Tetragonal CaLa2Cd3 from first principles

This crystal was derived from CaLa2Zn3 (P4/mmm) by replacing Zn by Cd.

r2SCAN: meta-GGA DFT (our DFT code), gave the structure
HSE06: hybrid DFT (our DFT code), relaxed for itself
PBEsol: plane-wave DFT (our DFT code), relaxed for itself
SevenNet-0: machine-learned potential, relaxed for itself

Computing times, on virtual CPUs of a shared Intel Xeon server
Method | k-points | One run
r2SCAN (our DFT code) | 9×9×3 | 56 s on 1 CPU
PBEsol (our DFT code) | 9×9×3 | 42 s on 1 CPU
r2SCAN+SOC (our DFT code) | 9×9×3 | 90 s on 1 CPU
HSE06 (our DFT code) | 7×7×3 | 48 s on 4 CPUs
HISS (our DFT code) | 7×7×3 | 64 s on 4 CPUs
SevenNet-0 | n/a | under 1 s on 1 CPU
One run is the wall time to compute the 6-atom cell from scratch, at fixed geometry with those k-points, plus any analysis of its bands, orbitals and charges, which differs between methods.

HSE06 tends to make a metal's bands too wide and its moments too large, so a GGA is often nearer to measurement. The density of states is a broadened average over interpolated bands, and can be 20% or more from the value at the Fermi level itself.

data_CaLa2Cd3
_symmetry_space_group_name_H-M 'P4/mmm'
_symmetry_Int_Tables_number 123
_cell_length_a 3.891
_cell_length_b 3.891
_cell_length_c 11.756
_cell_angle_alpha 90
_cell_angle_beta 90
_cell_angle_gamma 90
loop_
_atom_site_label
_atom_site_fract_x
_atom_site_fract_y
_atom_site_fract_z
Ca1 0 0 0
Cd1 0.5 0.5 0.5
Cd2 0.5 0.5 0.1622
La1 0 0 0.3324

Formation energy (eV/atom): r2SCAN gives −0.376, HSE06 gives −0.371, PBEsol gives −0.327, SevenNet-0 gives −0.355
Volume per atom (Å³): r2SCAN gives 29.67, HSE06 gives 30.24, PBEsol gives 28.26, SevenNet-0 gives 30.05
Bulk modulus (GPa): HSE06 gives 38, PBEsol gives 43, SevenNet-0 gives 37
Density of states at E_F (states/eV per atom): r2SCAN gives 0.90, HSE06 gives 0.74, PBEsol gives 0.94
Highest phonon at Γ (cm⁻¹): r2SCAN gives 151, HSE06 gives 151, PBEsol gives 155, SevenNet-0 gives 129

It has no band gap in r2SCAN. It has none in HSE06 or HISS either. LDA in the program GPAW has no result, as it didn't converge within the allowed steps.

At 0 K, r2SCAN finds no imaginary vibration at the zone centre.